Pd6CoSi7 (P4/mmm)

This crystal was built from Ru6CoSi7 (P4/mmm; itself made from RuSi by substitution) by replacing Ru by Ni, then replacing Ni by Pd.

We optimised the atoms and lattice with plane-wave PBEsol in our DFT code, keeping the symmetry. For comparison we relaxed it with the hybrid HSE06 (our DFT code) and the machine-learned potential PET-OMat-S.

Computing times, on virtual CPUs of a shared AMD EPYC server
Method | k-points | One run
PBEsol (our DFT code) | 12×12×2 | 63 s on 1 CPU
r2SCAN (VASP) | 12×12×2 | not given
HSE06 (our DFT code) | 11×11×2 | 51 s on 8 CPUs
PET-OMat-S | n/a | under 1 s on 1 CPU
One run is the wall time to compute the 14-atom cell from scratch, at fixed geometry with those k-points, plus any analysis of its bands, orbitals and charges, which differs between methods.

A machine-learned potential finds that this structure, once disturbed, distorts and gains at least 118 meV per atom. The properties listed below are for a state with no moment on Co. HSE06 tends to make a metal's bands too wide and its moments too large, so a GGA is often nearer to measurement. The density of states is a broadened average over interpolated bands, and can be 20% or more from the value at the Fermi level itself.

The crystal is tetragonal (P4/mmm). Its primitive cell in POSCAR format:
Pd6CoSi7
1.0
0 0 2.9345
-2.9345 0 0
0 -21.6248 0
Si Co Pd
7 1 6
Direct
0.5 0.5 0.6467
0.5 0.5 0.7943
0.5 0.5 0.9417
0.5 0.5 0.0583
0.5 0.5 0.2057
0.5 0.5 0.3533
0.5 0.5 0.5
0 0 0
0 0 0.5735
0 0 0.7196
0 0 0.8686
0 0 0.1314
0 0 0.2804
0 0 0.4265

Formation energy (eV/atom): PBEsol gives −0.367, HSE06 gives −0.301, PET-OMat-S gives −0.279
Volume per atom (Å³): PBEsol gives 13.30, HSE06 gives 13.36, PET-OMat-S gives 13.78
Bulk modulus (GPa): PBEsol gives 183, PET-OMat-S gives 165
Density of states within 0.4 eV of E_F (states/eV per atom): PBEsol gives 0.43, HSE06 gives 0.29
Shear modulus (GPa): PBEsol gives 35, PET-OMat-S gives 19
Debye temperature from elasticity (K): PBEsol gives 299, PET-OMat-S gives 220

It has no band gap in PBEsol. It has none in HSE06 either.

At 0 K, PBEsol finds no imaginary vibration at the zone centre, though PET-OMat-S finds it unstable, with imaginary vibration in a supercell of 56 atoms (down to 94i cm⁻¹).